Relaxed structures: YScPt2

In YScPt2, one Sc atom in 8 was replaced by Mn, Nb or Hf. All runs used one cell of 32 atoms, in which the atoms and the lattice relaxed.

YScPt2 (Fm-3m), relaxed in r2SCAN+rVV10:
{"group": "Fm-3m", "cell": {"a": 6.753}, "sites": [["Pt", "8c", 0.25, 0.25, 0.25], ["Sc", "4b", 0, 0, 0.5], ["Y", "4a", 0, 0, 0]]}

Mn substituting for Sc in YScPt2 (Fm-3m), 1 in 8, spin-polarized, relaxed in r2SCAN:
{"group": "Fm-3m", "cell": {"a": 13.53}, "sites": [["Mn", "4b", 0, 0, 0.5], ["Pt", "32f", 0.1226, 0.1226, 0.1226], ["Pt", "32f", 0.1285, 0.1285, 0.3715], ["Sc", "4a", 0, 0, 0], ["Sc", "24d", 0, 0.25, 0.25], ["Y", "8c", 0.25, 0.25, 0.25], ["Y", "24e", 0, 0, 0.2557]]}

Mn substituting for Sc in YScPt2 (Fm-3m), 1 in 8, spin-polarized, relaxed in PBEsol:
{"group": "Fm-3m", "cell": {"a": 13.41}, "sites": [["Mn", "4b", 0, 0, 0.5], ["Pt", "32f", 0.1227, 0.1227, 0.1227], ["Pt", "32f", 0.1278, 0.1278, 0.3722], ["Sc", "4a", 0, 0, 0], ["Sc", "24d", 0, 0.25, 0.25], ["Y", "8c", 0.25, 0.25, 0.25], ["Y", "24e", 0, 0, 0.2557]]}

Mn substituting for Sc in YScPt2 (Fm-3m), 1 in 8, spin-polarized, relaxed in r2SCAN+rVV10:
{"group": "Fm-3m", "cell": {"a": 13.475}, "sites": [["Mn", "4b", 0, 0, 0.5], ["Pt", "32f", 0.1227, 0.1227, 0.1227], ["Pt", "32f", 0.1283, 0.1283, 0.3718], ["Sc", "4a", 0, 0, 0], ["Sc", "24d", 0, 0.25, 0.25], ["Y", "8c", 0.25, 0.25, 0.25], ["Y", "24e", 0, 0, 0.2556]]}

Nb substituting for Sc in YScPt2 (Fm-3m), 1 in 8, relaxed in r2SCAN:
{"group": "Fm-3m", "cell": {"a": 13.565}, "sites": [["Nb", "4b", 0, 0, 0.5], ["Pt", "32f", 0.1182, 0.1182, 0.3818], ["Pt", "32f", 0.1282, 0.1282, 0.1282], ["Sc", "4a", 0, 0, 0], ["Sc", "24d", 0, 0.25, 0.25], ["Y", "8c", 0.25, 0.25, 0.25], ["Y", "24e", 0, 0, 0.2457]]}

Nb substituting for Sc in YScPt2 (Fm-3m), 1 in 8, relaxed in PBEsol:
{"group": "Fm-3m", "cell": {"a": 13.446}, "sites": [["Nb", "4b", 0, 0, 0.5], ["Pt", "32f", 0.119, 0.119, 0.381], ["Pt", "32f", 0.1279, 0.1279, 0.1279], ["Sc", "4a", 0, 0, 0], ["Sc", "24d", 0, 0.25, 0.25], ["Y", "8c", 0.25, 0.25, 0.25], ["Y", "24e", 0, 0, 0.2459]]}

Nb substituting for Sc in YScPt2 (Fm-3m), 1 in 8, relaxed in r2SCAN+rVV10:
{"group": "Fm-3m", "cell": {"a": 13.51}, "sites": [["Nb", "4b", 0, 0, 0.5], ["Pt", "32f", 0.1185, 0.1185, 0.3815], ["Pt", "32f", 0.1281, 0.1281, 0.1281], ["Sc", "4a", 0, 0, 0], ["Sc", "24d", 0, 0.25, 0.25], ["Y", "8c", 0.25, 0.25, 0.25], ["Y", "24e", 0, 0, 0.2456]]}

Hf substituting for Sc in YScPt2 (Fm-3m), 1 in 8, relaxed in r2SCAN:
{"group": "Fm-3m", "cell": {"a": 13.574}, "sites": [["Hf", "4b", 0, 0, 0.5], ["Pt", "32f", 0.121, 0.121, 0.379], ["Pt", "32f", 0.1273, 0.1273, 0.1273], ["Sc", "4a", 0, 0, 0], ["Sc", "24d", 0, 0.25, 0.25], ["Y", "8c", 0.25, 0.25, 0.25], ["Y", "24e", 0, 0, 0.2467]]}

Hf substituting for Sc in YScPt2 (Fm-3m), 1 in 8, relaxed in PBEsol:
{"group": "Fm-3m", "cell": {"a": 13.462}, "sites": [["Hf", "4b", 0, 0, 0.5], ["Pt", "32f", 0.1213, 0.1213, 0.3787], ["Pt", "32f", 0.1272, 0.1272, 0.1272], ["Sc", "4a", 0, 0, 0], ["Sc", "24d", 0, 0.25, 0.25], ["Y", "8c", 0.25, 0.25, 0.25], ["Y", "24e", 0, 0, 0.2467]]}

Hf substituting for Sc in YScPt2 (Fm-3m), 1 in 8, relaxed in r2SCAN+rVV10:
{"group": "Fm-3m", "cell": {"a": 13.52}, "sites": [["Hf", "4b", 0, 0, 0.5], ["Pt", "32f", 0.1212, 0.1212, 0.3788], ["Pt", "32f", 0.1272, 0.1272, 0.1272], ["Sc", "4a", 0, 0, 0], ["Sc", "24d", 0, 0.25, 0.25], ["Y", "8c", 0.25, 0.25, 0.25], ["Y", "24e", 0, 0, 0.2467]]}
